Relaxed structures: HfMoN2

A uniaxial stress strained HfMoN2 along [1-100]. Positive strain is tensile. The atoms and the rest of the lattice relaxed, so that the only stress is the imposed one.

HfMoN2 (P-6m2), -1.6% uniaxial strain along [1-100], relaxed in PBEsol (VASP):
{"group": "Amm2", "cell": {"a": 4.387, "b": 3.65, "c": 6.144}, "sites": [["Hf", "2a", 0, 0, 0.332], ["Mo", "2b", 0.5, 0, 0.6676], ["N", "2a", 0, 0, 0.6695], ["N", "2b", 0.5, 0, 0.3309]]}

HfMoN2 (P-6m2), -0.8% uniaxial strain along [1-100], relaxed in PBEsol (VASP):
{"group": "Amm2", "cell": {"a": 4.387, "b": 3.626, "c": 6.194}, "sites": [["Hf", "2a", 0, 0, 0.3327], ["Mo", "2b", 0.5, 0, 0.6671], ["N", "2a", 0, 0, 0.668], ["N", "2b", 0.5, 0, 0.3322]]}

HfMoN2 (P-6m2), +0.8% uniaxial strain along [1-100], relaxed in PBEsol (VASP):
{"group": "Amm2", "cell": {"a": 4.382, "b": 3.584, "c": 6.294}, "sites": [["Hf", "2a", 0, 0, 0.6661], ["Mo", "2b", 0.5, 0, 0.3336], ["N", "2a", 0, 0, 0.3348], ["N", "2b", 0.5, 0, 0.6655]]}

HfMoN2 (P-6m2), +1.6% uniaxial strain along [1-100], relaxed in PBEsol (VASP):
{"group": "Amm2", "cell": {"a": 4.38, "b": 3.562, "c": 6.344}, "sites": [["Hf", "2a", 0, 0, 0.6659], ["Mo", "2b", 0.5, 0, 0.3338], ["N", "2a", 0, 0, 0.3364], ["N", "2b", 0.5, 0, 0.6639]]}

HfMoN2 (P-6m2), +1.6% uniaxial strain along [1-100], other dimensions held, relaxed in PBEsol (VASP):
{"group": "Amm2", "cell": {"a": 4.385, "b": 3.605, "c": 6.344}, "sites": [["Hf", "2a", 0, 0, 0.6662], ["Mo", "2b", 0.5, 0, 0.3336], ["N", "2a", 0, 0, 0.3351], ["N", "2b", 0.5, 0, 0.6652]]}
